Crystal record: TaRhGe (F-43m)

This crystal was built from TaRhSn (F-43m) by replacing Sn by Ge.

Structure relaxed by r2SCAN in the program VASP. Also run on that structure: G0W0@HSE06 (VASP).

Computing times, on virtual CPUs of a shared Intel Xeon server
Method | k-points | One run
r2SCAN (VASP) | 9×9×9 | not given
MS-PBEl (VASP) | 9×9×9 | not given
MS2 (GPAW) | 9×9×9 | 55 s on 2 CPUs
HSE06 (VASP) | 5×5×5 | not given
PBEsol0 (PySCF) | 5×5×5 | not given
G0W0@HSE06 (VASP) | 4×4×4 | not given
QSGW (VASP) | 4×4×4 | not given
RPA@r2SCAN (VASP) | n/a | not given
PBEsol+DMFT (w2dynamics) | 18×18×18 | not given
One run is the wall time to compute the 3-atom cell from scratch, at fixed geometry with those k-points, plus any analysis of its bands, orbitals and charges, which differs between methods. The RPA's time for a cell covers about twenty starts of its program, on the primitive cell and several k-meshes, which count as one run. DMFT's k-points and times are for primitive cells, which can have fewer atoms, and one run covers its bands and all the iterations of its loop.

The G0W0@HSE06 gap is rough, as its basis and k-mesh aren't fully converged. A mobility here is the drift mobility that phonons alone allow, with no impurities, defects or alloy disorder; a Hall mobility can be 0.6 to 2 times that. It is from the Boltzmann equation at the r2SCAN geometry, with bands fitted to a separate HSE06 run and spin–orbit coupling added. The phonons and couplings are PBEsol's, as the program for them takes no meta-GGA. The phonons are adjusted to match the speeds of sound and zone-centre vibrations of r2SCAN (VASP), and PBEsol's permittivity is lowered by a rule tuned to measured ones. In tests with r2SCAN the mobility was 0.7 to 1.2 times the highest measured one for the purest crystals (Si, Ge, GaAs and InP). Across 33 crystals this ratio was typically 1.3, as it was with PBEsol, and between 0.8 and 5 in four cases out of five. A change of under about 10% can be numerical. For holes, two kinds of valley lie so close in energy that HSE06's usual error could change the mobility greatly.

Cubic, F-43m (No. 216), with a = 5.939 Å
Rh 4c (1/4, 1/4, 1/4)
Ge 4b (0, 0, 1/2)
Ta 4a (0, 0, 0)

Property | r2SCAN | G0W0@HSE06
Band gap (eV) | 1.31 | 1.45
Formation energy (eV/atom) | −0.614 | n/a
Volume per atom (Å³) | 17.46 | n/a
Electron mobility at 300 K (mean over directions), in cm²/(V s) | 603 | n/a

In r2SCAN the gap is indirect; the conduction edge is mainly Ta d. QSGW tends to overestimate gaps. The self-consistent QSGW in the program VASP gives a band gap of 1.62 eV. The hybrid PBEsol0 in the program PySCF disagrees on the band gap, giving 2.48 eV. Dynamical mean-field theory (PBEsol+DMFT in w2dynamics; U = 4.5 eV and J = 0.67 eV on Rh d) describes the paramagnet at 600 K. Such results depend on U and J, and a gap is typically 0.6 eV off. The paramagnet is an insulator, whose states are 18% Rh d just below the gap and 16% just above. It has a gap of about 1.2 eV and no large unscreened d moment.

At 0 K, r2SCAN finds no imaginary vibration at the zone centre. The RPA's numerical error is about 5 meV per atom in a crystal with a clear gap and 15 in one without, or at times three times that, so it doesn't resolve smaller differences. In RPA@r2SCAN (VASP), at the r2SCAN geometry, this crystal's formation energy from the elements is −0.554 eV/atom.